Crystal record: Mo3Rh2Pt (P-6m2)

This crystal was built from Mo3Ru2Ni (P-6m2; itself made from Ru by substitution) by replacing Ru by Rh, then replacing Ni by Pt.

r2SCAN: meta-GGA DFT (our DFT code), gave the structure
HSE06: hybrid DFT (our DFT code), relaxed for itself
PBEsol: plane-wave DFT (our DFT code), relaxed for itself
MACE-MPA-0: machine-learned potential, relaxed for itself

Computing times, on virtual CPUs of a shared AMD EPYC server
Method | k-points | One run
r2SCAN (our DFT code) | 15×15×3 | 56 s on 1 CPU
r2SCAN (VASP) | 15×15×3 | not given
PBEsol (our DFT code) | 15×15×3 | 41 s on 1 CPU
r2SCAN (our DFT code, second run) | 15×15×3 | 37 s on 1 CPU
HSE06 (our DFT code) | 12×12×3 | 75 s on 6 CPUs
MACE-MPA-0 | n/a | under 1 s on 1 CPU
One run is the wall time to compute the 6-atom cell from scratch, at fixed geometry with those k-points, plus any analysis of its bands, orbitals and charges, which differs between methods.

HSE06 tends to make a metal's bands too wide and its moments too large, so a GGA is often nearer to measurement. The density of states is a broadened average over interpolated bands, and can be 20% or more from the value at the Fermi level itself.

The crystal is hexagonal (P-6m2). Its primitive cell in JSON:
{"lattice_angstrom": [[2.7703, 0.0, 0.0], [-1.3851, 2.3991, 0.0], [0.0, 0.0, 13.3318]], "species": ["Pt", "Mo", "Mo", "Mo", "Rh", "Rh"], "fractional": [[0.6667, 0.3333, 0.0], [0.3333, 0.6667, 0.8294], [0.3333, 0.6667, 0.1706], [0.3333, 0.6667, 0.5], [0.6667, 0.3333, 0.3347], [0.6667, 0.3333, 0.6653]]}

Property | r2SCAN | HSE06 | PBEsol | MACE-MPA-0
Formation energy (eV/atom) | −0.107 | −0.103 | −0.140 | −0.125
Volume per atom (Å³) | 14.77 | 14.54 | 14.53 | 14.95
Bulk modulus (GPa) | n/a | 298 | 293 | 265
Density of states at E_F (states/eV per atom) | 0.83 | 0.67 | 0.85 | n/a
Shear modulus (GPa) | n/a | n/a | 115 | 106
Debye temperature from elasticity (K) | n/a | n/a | 405 | 390

It has no band gap in r2SCAN, and the states at the Fermi level are mainly Mo d and Rh d. It has none in HSE06 either.

At 0 K, r2SCAN finds no imaginary vibration at the zone centre.